Tetragonal Sc3ZrIr2Rh2 from first principles

Sc3ZrIr2Rh2 was built from Y3ZrRh4 (P4/mmm) by making a 2 + 2 superlattice of Rh and Ir (001) planes, then replacing Y by Sc.

We optimised the atoms and lattice with plane-wave r2SCAN in VASP, keeping the symmetry. For comparison we relaxed it with PBEsol (VASP) and the machine-learned potential PET-OMAD-S.

Computing times, on virtual CPUs of a shared Intel Xeon server
Method | k-points | One run
r2SCAN (VASP) | 11×11×3 | not given
r2SCAN (GPAW) | 11×11×3 | 11 min on 8 CPUs
PBEsol (VASP) | 11×11×3 | not given
PET-OMAD-S | n/a | under 1 s on 1 CPU
One run is the wall time to compute the 8-atom cell from scratch, at fixed geometry with those k-points, plus any analysis of its bands, orbitals and charges, which differs between methods.

The density of states is a broadened average over interpolated bands, and can be 20% or more from the value at the Fermi level itself.

The crystal is tetragonal (P4mm). Its primitive cell in fractional coordinates:
a, b, c = 3.197, 3.197, 13.284 Å; α, β, γ = 90°, 90°, 90°
Sc 0 0 0.9994
Sc 0 0 0.2453
Sc 0 0 0.7546
Zr 0 0 0.5008
Ir 0.5 0.5 0.1232
Ir 0.5 0.5 0.3745
Rh 0.5 0.5 0.8751
Rh 0.5 0.5 0.627

Method | Formation energy (eV/atom) | Volume per atom (Å³) | Bulk modulus (GPa) | Density of states at E_F (states/eV per atom)
r2SCAN | −1.059 | 16.97 | n/a | 0.45
PBEsol | −0.951 | 16.52 | n/a | 0.47
PET-OMAD-S | −0.957 | 16.54 | 154 | n/a

It has no band gap in r2SCAN.

At 0 K, PET-OMAD-S finds no imaginary vibration in a supercell of 32 atoms.